Relaxed structures: Zr3Ti5Si8

In Zr3Ti5Si8 at 2 GPa, every Ti atom was replaced by Ni or Hf. Each began in the structure of Zr3Ti5Si8, and the atoms and the lattice relaxed at 2 GPa within its symmetry.

Zr3Ni5Si8 (Pmm2), at 2 GPa, relaxed in PBE (VASP):
{"group": "Pmm2", "cell": {"a": 3.863, "b": 6.882, "c": 8.359}, "sites": [["Ni", "1a", 0, 0, 0.4863], ["Ni", "1b", 0, 0.5, 0.0813], ["Ni", "1b", 0, 0.5, 0.5082], ["Ni", "1c", 0.5, 0, 0.286], ["Ni", "1d", 0.5, 0.5, 0.3051], ["Si", "2g", 0, 0.2554, 0.7134], ["Si", "2g", 0, 0.2597, 0.2915], ["Si", "2h", 0.5, 0.2579, 0.4997], ["Si", "2h", 0.5, 0.2829, 0.0819], ["Zr", "1a", 0, 0, 0.0352], ["Zr", "1c", 0.5, 0, 0.7357], ["Zr", "1d", 0.5, 0.5, 0.795]]}

Zr3Hf5Si8 (Pmm2), at 2 GPa, relaxed in PBE (VASP):
{"group": "Pmm2", "cell": {"a": 3.891, "b": 7.538, "c": 9.625}, "sites": [["Hf", "1a", 0, 0, 0.5063], ["Hf", "1b", 0, 0.5, 0.0452], ["Hf", "1b", 0, 0.5, 0.5422], ["Hf", "1c", 0.5, 0, 0.259], ["Hf", "1d", 0.5, 0.5, 0.2939], ["Si", "2g", 0, 0.25, 0.2749], ["Si", "2g", 0, 0.2503, 0.7708], ["Si", "2h", 0.5, 0.2505, 0.5228], ["Si", "2h", 0.5, 0.2513, 0.0323], ["Zr", "1a", 0, 0, 0.0073], ["Zr", "1c", 0.5, 0, 0.7553], ["Zr", "1d", 0.5, 0.5, 0.7952]]}

Zr3Hf5Si8 (Pmm2), at 2 GPa, relaxed in r2SCAN (VASP):
{"group": "Pmm2", "cell": {"a": 3.868, "b": 7.494, "c": 9.674}, "sites": [["Hf", "1a", 0, 0, 0.5072], ["Hf", "1b", 0, 0.5, 0.0453], ["Hf", "1b", 0, 0.5, 0.5405], ["Hf", "1c", 0.5, 0, 0.2608], ["Hf", "1d", 0.5, 0.5, 0.2929], ["Si", "2g", 0, 0.2498, 0.2752], ["Si", "2g", 0, 0.25, 0.7655], ["Si", "2h", 0.5, 0.2507, 0.5213], ["Si", "2h", 0.5, 0.2523, 0.0386], ["Zr", "1a", 0, 0, 0.0077], ["Zr", "1c", 0.5, 0, 0.7552], ["Zr", "1d", 0.5, 0.5, 0.7953]]}
